Relaxed structures: KH

One point defect at a time was put into KH: H vacancy; K vacancy; H interstitial. The perfect cell has 32 atoms. Its lattice was held, and the atoms relaxed.

A neutral H vacancy in KH (Fm-3m), 32-atom cell, spin-polarized, relaxed in PBEsol (VASP):
{"group": "Im-3m", "cell": {"a": 11.208}, "sites": [["H", "6b", 0, 0, 0.5], ["H", "24h", 0, 0.2515, 0.2515], ["K", "8c", 0.25, 0.25, 0.25], ["K", "12d", 0, 0.25, 0.5], ["K", "12e", 0, 0, 0.2586]]}

A neutral K vacancy in KH (Fm-3m), 32-atom cell, spin-polarized, relaxed in r2SCAN (VASP):
{"group": "Im-3m", "cell": {"a": 11.308}, "sites": [["H", "8c", 0.25, 0.25, 0.25], ["H", "12d", 0, 0.25, 0.5], ["H", "12e", 0, 0, 0.2665], ["K", "6b", 0, 0, 0.5], ["K", "24h", 0, 0.2464, 0.2464]]}

A neutral K vacancy in KH (Fm-3m), 32-atom cell, spin-polarized, relaxed in PBEsol (VASP):
{"group": "Im-3m", "cell": {"a": 11.208}, "sites": [["H", "8c", 0.25, 0.25, 0.25], ["H", "12d", 0, 0.25, 0.5], ["H", "12e", 0, 0, 0.2671], ["K", "6b", 0, 0, 0.5], ["K", "24h", 0, 0.2462, 0.2462]]}

A neutral H interstitial in KH (Fm-3m), 32-atom cell, spin-polarized, relaxed in r2SCAN (VASP):
{"group": "R3m", "cell": {"a": 15.991, "c": 9.793}, "sites": [["H", "3a", 0, 0, 0.6173], ["H", "3a", 0, 0, 0.6993], ["H", "9b", 0.0839, 0.1678, 0.16], ["H", "9b", 0.1678, 0.3356, 0.8324], ["H", "9b", 0.1716, 0.0858, 0.8318], ["H", "18c", 0.0005, 0.2519, 0.4966], ["K", "3a", 0, 0, 0.9927], ["K", "9b", 0.0005, 0.5002, 0.9955], ["K", "9b", 0.0901, 0.1801, 0.6699], ["K", "9b", 0.1709, 0.0854, 0.3245], ["K", "18c", 0.0006, 0.2502, 0.9976]]}

A neutral H interstitial in KH (Fm-3m), 32-atom cell, spin-polarized, relaxed in PBEsol (VASP):
{"group": "R3m", "cell": {"a": 15.851, "c": 9.707}, "sites": [["H", "3a", 0, 0, 0.6173], ["H", "3a", 0, 0, 0.7018], ["H", "9b", 0.0839, 0.1679, 0.1606], ["H", "9b", 0.1679, 0.3358, 0.8322], ["H", "9b", 0.17, 0.085, 0.8308], ["H", "18c", 0.0008, 0.2521, 0.4964], ["K", "3a", 0, 0, 0.9941], ["K", "9b", 0.0003, 0.5001, 0.9955], ["K", "9b", 0.0901, 0.1803, 0.6699], ["K", "9b", 0.1713, 0.0856, 0.3246], ["K", "18c", 0.0006, 0.25, 0.9973]]}
